Relaxed structures: Zr5AlSn3

In Zr5AlSn3, one Al atom in 4 was replaced by B, Si or Pb. All runs used one cell of 36 atoms, in which the atoms and the lattice relaxed.

Zr5AlSn3 (P63/mcm), relaxed in r2SCAN (our DFT code):
{"group": "P6_3/mcm", "cell": {"a": 8.713, "c": 5.893}, "sites": [["Al", "2b", 0, 0, 0], ["Sn", "6g", 0, 0.3859, 0.25], ["Zr", "4d", "1/3", "2/3", 0], ["Zr", "6g", 0, 0.2694, 0.75]]}

Zr5AlSn3 (P63/mcm), relaxed in PBEsol (our DFT code):
{"group": "P6_3/mcm", "cell": {"a": 8.63, "c": 5.832}, "sites": [["Al", "2b", 0, 0, 0], ["Sn", "6g", 0, 0.3848, 0.75], ["Zr", "4d", "1/3", "2/3", 0], ["Zr", "6g", 0, 0.2712, 0.25]]}

Zr5AlSn3 (P63/mcm), relaxed in SG4 (VASP):
{"group": "P6_3/mcm", "cell": {"a": 8.635, "c": 5.835}, "sites": [["Al", "2b", 0, 0, 0], ["Sn", "6g", 0, 0.385, 0.75], ["Zr", "4d", "1/3", "2/3", 0], ["Zr", "6g", 0, 0.2711, 0.25]]}

Zr5AlSn3 (P63/mcm), relaxed in r2SCAN+SOC (our DFT code):
{"group": "P6_3/mcm", "cell": {"a": 8.711, "c": 5.893}, "sites": [["Al", "2b", 0, 0, 0], ["Sn", "6g", 0, 0.3859, 0.75], ["Zr", "4d", "1/3", "2/3", 0], ["Zr", "6g", 0, 0.2694, 0.25]]}

Zr5AlSn3 (P63/mcm), relaxed in HSE06 (our DFT code):
{"group": "P6_3/mcm", "cell": {"a": 8.681, "c": 5.878}, "sites": [["Al", "2b", 0, 0, 0], ["Sn", "6g", 0, 0.3865, 0.25], ["Zr", "4d", "1/3", "2/3", 0], ["Zr", "6g", 0, 0.2694, 0.75]]}

B substituting for Al in Zr5AlSn3 (P63/mcm), 1 in 4, relaxed in r2SCAN (our DFT code):
{"group": "P-31m", "cell": {"a": 8.657, "c": 11.799}, "sites": [["Al", "1b", 0, 0, 0.5], ["Al", "2e", 0, 0, 0.2581], ["B", "1a", 0, 0, 0], ["Sn", "6k", 0, 0.3831, 0.3725], ["Sn", "6k", 0, 0.3961, 0.8734], ["Zr", "2c", "1/3", "2/3", 0], ["Zr", "2d", "1/3", "2/3", 0.5], ["Zr", "4h", "1/3", "2/3", 0.2513], ["Zr", "6k", 0, 0.2457, 0.1128], ["Zr", "6k", 0, 0.2725, 0.6248]]}

B substituting for Al in Zr5AlSn3 (P63/mcm), 1 in 4, relaxed in PBEsol (our DFT code):
{"group": "P-31m", "cell": {"a": 8.575, "c": 11.671}, "sites": [["Al", "1b", 0, 0, 0.5], ["Al", "2e", 0, 0, 0.2572], ["B", "1a", 0, 0, 0], ["Sn", "6k", 0, 0.3819, 0.3717], ["Sn", "6k", 0, 0.3954, 0.8732], ["Zr", "2c", "1/3", "2/3", 0], ["Zr", "2d", "1/3", "2/3", 0.5], ["Zr", "4h", "1/3", "2/3", 0.2513], ["Zr", "6k", 0, 0.2475, 0.1122], ["Zr", "6k", 0, 0.2742, 0.6241]]}

B substituting for Al in Zr5AlSn3 (P63/mcm), 1 in 4, relaxed in SG4 (VASP):
{"group": "P-31m", "cell": {"a": 8.58, "c": 11.671}, "sites": [["Al", "1b", 0, 0, 0.5], ["Al", "2e", 0, 0, 0.2574], ["B", "1a", 0, 0, 0], ["Sn", "6k", 0, 0.3822, 0.3717], ["Sn", "6k", 0, 0.3956, 0.8732], ["Zr", "2c", "1/3", "2/3", 0], ["Zr", "2d", "1/3", "2/3", 0.5], ["Zr", "4h", "1/3", "2/3", 0.2512], ["Zr", "6k", 0, 0.2475, 0.1124], ["Zr", "6k", 0, 0.2742, 0.6241]]}

B substituting for Al in Zr5AlSn3 (P63/mcm), 1 in 4, relaxed in r2SCAN+SOC (our DFT code):
{"group": "P-31m", "cell": {"a": 8.656, "c": 11.797}, "sites": [["Al", "1b", 0, 0, 0.5], ["Al", "2e", 0, 0, 0.2581], ["B", "1a", 0, 0, 0], ["Sn", "6k", 0, 0.3831, 0.3725], ["Sn", "6k", 0, 0.396, 0.8734], ["Zr", "2c", "1/3", "2/3", 0], ["Zr", "2d", "1/3", "2/3", 0.5], ["Zr", "4h", "1/3", "2/3", 0.2513], ["Zr", "6k", 0, 0.2458, 0.1128], ["Zr", "6k", 0, 0.2725, 0.6247]]}

B substituting for Al in Zr5AlSn3 (P63/mcm), 1 in 4, relaxed in HSE06 (our DFT code):
{"group": "P-31m", "cell": {"a": 8.624, "c": 11.77}, "sites": [["Al", "1b", 0, 0, 0.5], ["Al", "2e", 0, 0, 0.2571], ["B", "1a", 0, 0, 0], ["Sn", "6k", 0, 0.3837, 0.3729], ["Sn", "6k", 0, 0.3966, 0.8731], ["Zr", "2c", "1/3", "2/3", 0], ["Zr", "2d", "1/3", "2/3", 0.5], ["Zr", "4h", "1/3", "2/3", 0.2516], ["Zr", "6k", 0, 0.2458, 0.1123], ["Zr", "6k", 0, 0.272, 0.6256]]}

Si substituting for Al in Zr5AlSn3 (P63/mcm), 1 in 4, relaxed in r2SCAN (our DFT code):
{"group": "P-31m", "cell": {"a": 8.698, "c": 11.79}, "sites": [["Al", "1b", 0, 0, 0.5], ["Al", "2e", 0, 0, 0.2528], ["Si", "1a", 0, 0, 0], ["Sn", "6k", 0, 0.3849, 0.3741], ["Sn", "6k", 0, 0.3914, 0.8739], ["Zr", "2c", "1/3", "2/3", 0], ["Zr", "2d", "1/3", "2/3", 0.5], ["Zr", "4h", "1/3", "2/3", 0.2505], ["Zr", "6k", 0, 0.2622, 0.1212], ["Zr", "6k", 0, 0.2704, 0.6254]]}

Si substituting for Al in Zr5AlSn3 (P63/mcm), 1 in 4, relaxed in PBEsol (our DFT code):
{"group": "P-31m", "cell": {"a": 8.618, "c": 11.661}, "sites": [["Al", "1b", 0, 0, 0.5], ["Al", "2e", 0, 0, 0.2524], ["Si", "1a", 0, 0, 0], ["Sn", "6k", 0, 0.3838, 0.3738], ["Sn", "6k", 0, 0.3902, 0.8739], ["Zr", "2c", "1/3", "2/3", 0], ["Zr", "2d", "1/3", "2/3", 0.5], ["Zr", "4h", "1/3", "2/3", 0.2504], ["Zr", "6k", 0, 0.2639, 0.1209], ["Zr", "6k", 0, 0.2722, 0.6251]]}

Si substituting for Al in Zr5AlSn3 (P63/mcm), 1 in 4, relaxed in SG4 (VASP):
{"group": "P-31m", "cell": {"a": 8.622, "c": 11.667}, "sites": [["Al", "1b", 0, 0, 0.5], ["Al", "2e", 0, 0, 0.2525], ["Si", "1a", 0, 0, 0], ["Sn", "6k", 0, 0.3841, 0.3738], ["Sn", "6k", 0, 0.3905, 0.8739], ["Zr", "2c", "1/3", "2/3", 0], ["Zr", "2d", "1/3", "2/3", 0.5], ["Zr", "4h", "1/3", "2/3", 0.2504], ["Zr", "6k", 0, 0.2637, 0.1209], ["Zr", "6k", 0, 0.2721, 0.6251]]}

Si substituting for Al in Zr5AlSn3 (P63/mcm), 1 in 4, relaxed in r2SCAN+SOC (our DFT code):
{"group": "P-31m", "cell": {"a": 8.698, "c": 11.788}, "sites": [["Al", "1b", 0, 0, 0.5], ["Al", "2e", 0, 0, 0.2528], ["Si", "1a", 0, 0, 0], ["Sn", "6k", 0, 0.3849, 0.3741], ["Sn", "6k", 0, 0.3913, 0.8739], ["Zr", "2c", "1/3", "2/3", 0], ["Zr", "2d", "1/3", "2/3", 0.5], ["Zr", "4h", "1/3", "2/3", 0.2505], ["Zr", "6k", 0, 0.2622, 0.1212], ["Zr", "6k", 0, 0.2704, 0.6254]]}

Si substituting for Al in Zr5AlSn3 (P63/mcm), 1 in 4, relaxed in HSE06 (our DFT code):
{"group": "P-31m", "cell": {"a": 8.667, "c": 11.757}, "sites": [["Al", "1b", 0, 0, 0.5], ["Al", "2e", 0, 0, 0.2523], ["Si", "1a", 0, 0, 0], ["Sn", "6k", 0, 0.3854, 0.3742], ["Sn", "6k", 0, 0.3918, 0.8738], ["Zr", "2c", "1/3", "2/3", 0], ["Zr", "2d", "1/3", "2/3", 0.5], ["Zr", "4h", "1/3", "2/3", 0.2507], ["Zr", "6k", 0, 0.2623, 0.1209], ["Zr", "6k", 0, 0.2703, 0.6258]]}

Pb substituting for Al in Zr5AlSn3 (P63/mcm), 1 in 4, relaxed in r2SCAN (our DFT code):
{"group": "P-31m", "cell": {"a": 8.745, "c": 11.844}, "sites": [["Al", "1b", 0, 0, 0.5], ["Al", "2e", 0, 0, 0.2546], ["Pb", "1a", 0, 0, 0], ["Sn", "6k", 0, 0.3861, 0.8753], ["Sn", "6k", 0, 0.3866, 0.3771], ["Zr", "2c", "1/3", "2/3", 0], ["Zr", "2d", "1/3", "2/3", 0.5], ["Zr", "4h", "1/3", "2/3", 0.2507], ["Zr", "6k", 0, 0.27, 0.6262], ["Zr", "6k", 0, 0.276, 0.1314]]}

Pb substituting for Al in Zr5AlSn3 (P63/mcm), 1 in 4, relaxed in PBEsol (our DFT code):
{"group": "P-31m", "cell": {"a": 8.662, "c": 11.722}, "sites": [["Al", "1b", 0, 0, 0.5], ["Al", "2e", 0, 0, 0.254], ["Pb", "1a", 0, 0, 0], ["Sn", "6k", 0, 0.3846, 0.8755], ["Sn", "6k", 0, 0.3854, 0.3772], ["Zr", "2c", "1/3", "2/3", 0], ["Zr", "2d", "1/3", "2/3", 0.5], ["Zr", "4h", "1/3", "2/3", 0.2506], ["Zr", "6k", 0, 0.2715, 0.6264], ["Zr", "6k", 0, 0.2778, 0.131]]}

Pb substituting for Al in Zr5AlSn3 (P63/mcm), 1 in 4, relaxed in SG4 (VASP):
{"group": "P-31m", "cell": {"a": 8.666, "c": 11.727}, "sites": [["Al", "1b", 0, 0, 0.5], ["Al", "2e", 0, 0, 0.2538], ["Pb", "1a", 0, 0, 0], ["Sn", "6k", 0, 0.3847, 0.8755], ["Sn", "6k", 0, 0.3857, 0.3771], ["Zr", "2c", "1/3", "2/3", 0], ["Zr", "2d", "1/3", "2/3", 0.5], ["Zr", "4h", "1/3", "2/3", 0.2506], ["Zr", "6k", 0, 0.2714, 0.6264], ["Zr", "6k", 0, 0.2777, 0.1309]]}

Pb substituting for Al in Zr5AlSn3 (P63/mcm), 1 in 4, relaxed in r2SCAN+SOC (our DFT code):
{"group": "P-31m", "cell": {"a": 8.743, "c": 11.841}, "sites": [["Al", "1b", 0, 0, 0.5], ["Al", "2e", 0, 0, 0.2548], ["Pb", "1a", 0, 0, 0], ["Sn", "6k", 0, 0.3861, 0.8753], ["Sn", "6k", 0, 0.3864, 0.377], ["Zr", "2c", "1/3", "2/3", 0], ["Zr", "2d", "1/3", "2/3", 0.5], ["Zr", "4h", "1/3", "2/3", 0.2507], ["Zr", "6k", 0, 0.2701, 0.6262], ["Zr", "6k", 0, 0.2757, 0.1313]]}

Pb substituting for Al in Zr5AlSn3 (P63/mcm), 1 in 4, relaxed in HSE06 (our DFT code):
{"group": "P-31m", "cell": {"a": 8.715, "c": 11.808}, "sites": [["Al", "1b", 0, 0, 0.5], ["Al", "2e", 0, 0, 0.2541], ["Pb", "1a", 0, 0, 0], ["Sn", "6k", 0, 0.3865, 0.8753], ["Sn", "6k", 0, 0.3871, 0.3771], ["Zr", "2c", "1/3", "2/3", 0], ["Zr", "2d", "1/3", "2/3", 0.5], ["Zr", "4h", "1/3", "2/3", 0.2507], ["Zr", "6k", 0, 0.2699, 0.6265], ["Zr", "6k", 0, 0.2759, 0.1313]]}
